Relaxed structures: PtSn2

A uniaxial stress strained PtSn2 along [111]. Positive strain is tensile. The atoms and the rest of the lattice relaxed, so that the only stress is the imposed one.

PtSn2 (Fm-3m), -3% uniaxial strain along [111], relaxed in PBEsol:
{"group": "R-3m", "cell": {"a": 4.616, "c": 10.85}, "sites": [["Pt", "3a", 0, 0, 0], ["Sn", "6c", 0, 0, 0.2527]]}

PtSn2 (Fm-3m), -3% uniaxial strain along [111], relaxed in r2SCAN:
{"group": "R-3m", "cell": {"a": 4.633, "c": 10.895}, "sites": [["Pt", "3a", 0, 0, 0], ["Sn", "6c", 0, 0, 0.2526]]}

PtSn2 (Fm-3m), -1.5% uniaxial strain along [111], relaxed in PBEsol:
{"group": "R-3m", "cell": {"a": 4.591, "c": 11.017}, "sites": [["Pt", "3a", 0, 0, 0], ["Sn", "6c", 0, 0, 0.2512]]}

PtSn2 (Fm-3m), -1.5% uniaxial strain along [111], relaxed in r2SCAN:
{"group": "R-3m", "cell": {"a": 4.61, "c": 11.063}, "sites": [["Pt", "3a", 0, 0, 0], ["Sn", "6c", 0, 0, 0.2512]]}

PtSn2 (Fm-3m), +1.5% uniaxial strain along [111], relaxed in PBEsol:
{"group": "R-3m", "cell": {"a": 4.539, "c": 11.353}, "sites": [["Pt", "3a", 0, 0, 0], ["Sn", "6c", 0, 0, 0.2488]]}

PtSn2 (Fm-3m), +1.5% uniaxial strain along [111], relaxed in r2SCAN:
{"group": "R-3m", "cell": {"a": 4.557, "c": 11.4}, "sites": [["Pt", "3a", 0, 0, 0], ["Sn", "6c", 0, 0, 0.2487]]}

PtSn2 (Fm-3m), +3% uniaxial strain along [111], relaxed in PBEsol:
{"group": "R-3m", "cell": {"a": 4.512, "c": 11.521}, "sites": [["Pt", "3a", 0, 0, 0], ["Sn", "6c", 0, 0, 0.2477]]}

PtSn2 (Fm-3m), +3% uniaxial strain along [111], relaxed in r2SCAN:
{"group": "R-3m", "cell": {"a": 4.529, "c": 11.568}, "sites": [["Pt", "3a", 0, 0, 0], ["Sn", "6c", 0, 0, 0.2476]]}

PtSn2 (Fm-3m), +3% uniaxial strain along [111], other dimensions held, relaxed in PBEsol:
{"group": "R-3m", "cell": {"a": 4.566, "c": 11.521}, "sites": [["Pt", "3a", 0, 0, 0], ["Sn", "6c", 0, 0, 0.2486]]}

PtSn2 (Fm-3m), +3% uniaxial strain along [111], other dimensions held, relaxed in r2SCAN:
{"group": "R-3m", "cell": {"a": 4.585, "c": 11.568}, "sites": [["Pt", "3a", 0, 0, 0], ["Sn", "6c", 0, 0, 0.2486]]}
